Relaxed structures: LiMg2

The crystal structure of LiMg2 was changed from P-3m1 to P-62m, P63/mmc or P-6m2. The composition was held, and the atoms and the lattice relaxed within each structure's symmetry.

LiMg2 (P-62m), relaxed in PBEsol (VASP):
{"group": "P-62m", "cell": {"a": 5.434, "c": 5.001}, "sites": [["Li", "2d", "1/3", "2/3", 0.5], ["Mg", "1b", 0, 0, 0.5], ["Mg", "3f", 0, 0.6621, 0]]}

LiMg2 (P63/mmc), relaxed in PBEsol (VASP):
{"group": "P6_3/mmc", "cell": {"a": 3.13, "c": 15.108}, "sites": [["Li", "2c", "1/3", "2/3", 0.25], ["Mg", "4f", "1/3", "2/3", 0.5868]]}

LiMg2 (P-6m2), relaxed in PBEsol (VASP):
{"group": "P-6m2", "cell": {"a": 3.132, "c": 15.122}, "sites": [["Li", "2i", "2/3", "1/3", 0.335], ["Mg", "1b", 0, 0, 0.5], ["Mg", "1e", "2/3", "1/3", 0], ["Mg", "2g", 0, 0, 0.1727]]}
